Relaxed structures: Cd2SeS

Films of Cd2SeS with (100) faces were cut to different thicknesses. Each has the bulk's composition, and bare surfaces. Indices refer to the conventional cell of the ordered crystal (Pmn21). On the cubic axes of the simpler crystal in which Se and S aren't told apart, (100) is of the type {110}. The in-plane lattice was held at the bulk's, and all atoms relaxed.

Cd2SeS (Pmn21), relaxed in AM05 (SIESTA):
{"group": "Pmn2_1", "cell": {"a": 4.235, "b": 8.485, "c": 5.981}, "sites": [["Cd", "2a", 0, 0.3828, 0.9885], ["Cd", "2a", 0, 0.8662, 0.0122], ["S", "2a", 0, 0.6191, 0.2507], ["Se", "2a", 0, 0.1298, 0.2486]]}

The (100) surface of Cd2SeS (Pmn21), 4.3 Å film, relaxed in r2SCAN (VASP):
8
Lattice="5.9992 0 0 0 8.5104 0 0 0 15.1439" pbc="T T F"
Se 1.724 0.005 6.211
S 1.728 4.253 6.422
Cd 2.785 6.362 7.205
Cd 2.762 2.149 7.257
Cd 5.784 4.276 7.939
Cd 5.762 8.489 7.886
S 4.728 6.385 8.722
Se 4.724 2.123 8.933

The (100) surface of Cd2SeS (Pmn21), 4.3 Å film, relaxed in PBE (VASP):
8
Lattice="6.0571 0 0 0 8.5892 0 0 0 15.1439" pbc="T T F"
Se 1.733 0.002 6.203
S 1.74 4.295 6.412
Cd 2.792 2.172 7.239
Cd 2.821 6.418 7.193
Cd 5.821 8.564 7.905
Cd 5.85 4.319 7.951
S 4.768 6.441 8.732
Se 4.761 2.145 8.941

The (100) surface of Cd2SeS (Pmn21), 4.3 Å film, relaxed in AM05 (SIESTA):
8
Lattice="5.9814 0 0 0 8.4852 0 0 0 15.1439" pbc="T T F"
Se 1.723 8.481 6.203
S 1.727 4.247 6.384
Cd 2.783 6.331 7.243
Cd 2.739 2.153 7.274
Cd 5.774 4.276 7.901
Cd 5.73 8.453 7.87
S 4.717 6.359 8.76
Se 4.714 2.126 8.941

The (100) surface of Cd2SeS (Pmn21), 6.4 Å film, relaxed in r2SCAN (VASP):
12
Lattice="5.9992 0 0 0 8.5104 0 0 0 17.2878" pbc="T T F"
Se 1.496 8.475 6.3
S 1.55 4.293 6.447
Cd 2.713 2.159 6.897
Cd 2.829 6.355 6.935
Se 4.676 2.139 8.644
Cd 0.245 4.314 8.644
S 4.682 6.371 8.644
Cd 0.217 8.451 8.644
Cd 2.713 2.159 10.391
Cd 2.829 6.355 10.353
S 1.55 4.293 10.84
Se 1.496 8.475 10.988

The (100) surface of Cd2SeS (Pmn21), 6.4 Å film, relaxed in PBE (VASP):
12
Lattice="6.0571 0 0 0 8.5892 0 0 0 17.2878" pbc="T T F"
Se 1.511 8.554 6.278
S 1.565 4.333 6.428
Cd 2.742 2.182 6.876
Cd 2.856 6.411 6.916
Se 4.72 2.16 8.644
Cd 0.249 4.354 8.644
S 4.723 6.427 8.644
Cd 0.215 8.528 8.644
Cd 2.742 2.182 10.412
Cd 2.856 6.411 10.372
S 1.565 4.333 10.859
Se 1.511 8.554 11.01

The (100) surface of Cd2SeS (Pmn21), 6.4 Å film, relaxed in AM05 (SIESTA):
12
Lattice="5.9814 0 0 0 8.4852 0 0 0 17.2878" pbc="T T F"
Se 1.478 8.446 6.291
S 1.525 4.284 6.432
Cd 2.696 2.163 6.92
Cd 2.822 6.326 6.957
Se 4.681 2.135 8.644
Cd 0.274 4.306 8.644
S 4.684 6.349 8.644
Cd 0.234 8.421 8.644
Cd 2.822 6.326 10.331
Cd 2.696 2.163 10.368
S 1.525 4.284 10.856
Se 1.478 8.446 10.997

The (100) surface of Cd2SeS (Pmn21), 8.6 Å film, relaxed in r2SCAN (VASP):
16
Lattice="5.9992 0 0 0 8.5104 0 0 0 19.4317" pbc="T T F"
Se 1.531 8.473 6.244
S 1.562 4.294 6.43
Cd 2.655 2.155 7.034
Cd 2.771 6.359 7.088
Cd 0.084 8.452 8.437
Cd 0.15 4.311 8.503
Se 4.617 2.146 8.751
S 4.628 6.362 8.756
S 1.628 4.275 10.675
Se 1.618 8.492 10.681
Cd 3.149 6.327 10.929
Cd 3.084 2.186 10.994
Cd 5.77 4.279 12.344
Cd 5.655 8.483 12.398
S 4.562 6.344 13.001
Se 4.53 2.165 13.188

The (100) surface of Cd2SeS (Pmn21), 8.6 Å film, relaxed in PBE (VASP):
16
Lattice="6.0571 0 0 0 8.5892 0 0 0 19.4317" pbc="T T F"
Se 1.544 8.55 6.212
S 1.573 4.336 6.405
Cd 2.687 2.178 6.989
Cd 2.806 6.415 7.05
Cd 0.084 8.529 8.428
Cd 0.15 4.35 8.495
Se 4.657 2.165 8.733
S 4.67 6.421 8.738
S 1.642 4.316 10.694
Se 1.628 8.571 10.699
Cd 3.179 6.386 10.936
Cd 3.113 2.207 11.003
Cd 5.835 4.322 12.381
Cd 5.715 8.558 12.442
S 4.602 6.401 13.027
Se 4.572 2.187 13.22

The (100) surface of Cd2SeS (Pmn21), 8.6 Å film, relaxed in AM05 (SIESTA):
16
Lattice="5.9814 0 0 0 8.4852 0 0 0 19.4317" pbc="T T F"
Se 1.527 8.443 6.235
S 1.545 4.284 6.419
Cd 2.635 2.157 7.078
Cd 2.757 6.328 7.135
Cd 0.083 8.421 8.424
Cd 0.157 4.3 8.494
Se 4.613 2.139 8.78
S 4.625 6.341 8.78
S 1.635 4.265 10.651
Se 1.623 8.468 10.652
Cd 3.148 6.306 10.937
Cd 3.074 2.185 11.008
Cd 5.748 4.278 12.297
Cd 5.626 8.45 12.354
S 4.536 6.323 13.012
Se 4.518 2.163 13.196
